Computed properties of Y2IrNiB2N2 (P-4m2)

This crystal was built from Y2CoNiB2N2 (P-4m2) by replacing Co by Ir.

How was it computed?
The geometry is from r2SCAN (our DFT code, 500 eV cutoff) under symmetry constraints. Values from PBEsol (our DFT code) follow a separate relaxation.

Computing times, on virtual CPUs of a shared AMD EPYC server
Method | k-points | One run
r2SCAN (our DFT code) | 12×12×6 | 77 s on 1 CPU
PBEsol (our DFT code) | 12×12×6 | 73 s on 1 CPU
TPSS (VASP) | 12×12×6 | not given
HLE17 (VASP) | 12×12×6 | not given
HSE06 (our DFT code) | 10×10×5 | 3.1 min on 6 CPUs
HISS (our DFT code) | 10×10×5 | 3.6 min on 6 CPUs
PBEsol+DMFT (w2dynamics) | 14×14×6 | not given
One run is the wall time to compute the 8-atom cell from scratch, at fixed geometry with those k-points, plus any analysis of its bands, orbitals and charges, which differs between methods. DMFT's k-points and times are for primitive cells, which can have fewer atoms, and one run covers its bands and all the iterations of its loop.

The properties listed below are for a state with no moment on Ni. The resistivity is only the part that phonons cause in a perfect, ordered crystal, by the Boltzmann equation with harmonic phonons and no thermal expansion. In tests, half of 74 compounds measured 1.1 to 2 times r2SCAN's value, or 1.2 to 2.1 times PBEsol's, in part from their defects. A quarter measured more, carbides often several times as much, and a few about a third less than was computed. Spin-orbit coupling is left out, and can matter with Ir: in tests with Ta, W, Re, Ir and Pt, leaving it out put the resistivity 4 to 36% low. The mean over directions is the inverse of the mean conductivity, and is near a polycrystal's value.

Where are the atoms?
data_Y2IrNiB2N2
_symmetry_space_group_name_H-M 'P-4m2'
_symmetry_Int_Tables_number 115
_cell_length_a 3.568
_cell_length_b 3.568
_cell_length_c 7.56
_cell_angle_alpha 90
_cell_angle_beta 90
_cell_angle_gamma 90
loop_
_atom_site_label
_atom_site_fract_x
_atom_site_fract_y
_atom_site_fract_z
B1 0.5 0 0.1591
N1 0.5 0 0.3557
Ir1 0 0 0
Ni1 0.5 0.5 0
Y1 0 0.5 0.3369

What does the calculation predict?
Method | Formation energy (eV/atom) | Volume per atom (Å³) | Resistivity from phonons at 300 K (mean over directions), in μΩ cm | Bulk modulus (GPa)
r2SCAN | −1.307 | 12.03 | 28.9 | n/a
PBEsol | −1.257 | 11.82 | 22.9 | 212

It has no band gap in r2SCAN. It has none in HSE06 or HISS either. Dynamical mean-field theory (PBEsol+DMFT in w2dynamics; U = 8.9 eV and J = 0.93 eV on Ni d; a static U of 6 eV on N p) describes the paramagnet at 600 K. Such results depend on U and J, and some true Mott insulators stay metals. The paramagnet is a Fermi liquid. It has a mass enhancement of 1.0 and no large unscreened d moment.

What is known of its stability?
At 0 K, r2SCAN finds no imaginary vibration in a supercell of 256 atoms.